Computed properties of Ag2Tl2AsCl (Pmn21)

The starting structure is that of AgTlTe (Pnma), with Te replaced by equal parts of As and Cl in one ordered arrangement.

Method
Structure relaxed by PBE in the program VASP. Relaxed separately: the machine-learned potential SevenNet-0.

Computing times, on virtual CPUs of a shared server
Method | k-points | One run
PBE (VASP) | 6×3×4 | 3.5 min on 2 CPUs
SevenNet-0 | n/a | under 1 s on 1 CPU
One run is the wall time to compute the 12-atom cell from scratch, at fixed geometry with those k-points, plus any analysis of its bands, orbitals and charges, which differs between methods.

The density of states is a broadened average over interpolated bands, and can be 20% or more from the value at the Fermi level itself.

Structure
data_Ag2Tl2AsCl
_symmetry_space_group_name_H-M 'Pmn21'
_symmetry_Int_Tables_number 31
_cell_length_a 4.579
_cell_length_b 9.208
_cell_length_c 8.288
_cell_angle_alpha 90
_cell_angle_beta 90
_cell_angle_gamma 90
loop_
_atom_site_label
_atom_site_fract_x
_atom_site_fract_y
_atom_site_fract_z
Cl1 0 0.4769 0.6322
As1 0 0.0107 0.6514
Ag1 0 0.7408 0.6193
Ag2 0 0.0154 0.9773
Tl1 0 0.7554 0.2572
Tl2 0 0.2326 0.3625

Properties
Method | Formation energy (eV/atom) | Volume per atom (Å³) | Bulk modulus (GPa) | Density of states within 0.4 eV of E_F (states/eV per atom)
PBE | −0.225 | 29.12 | n/a | 0.13
SevenNet-0 | −0.262 | 28.59 | 24 | n/a

It has no band gap in PBE.

Stability
At 0 K, SevenNet-0 finds no imaginary vibration in a supercell of 24 atoms.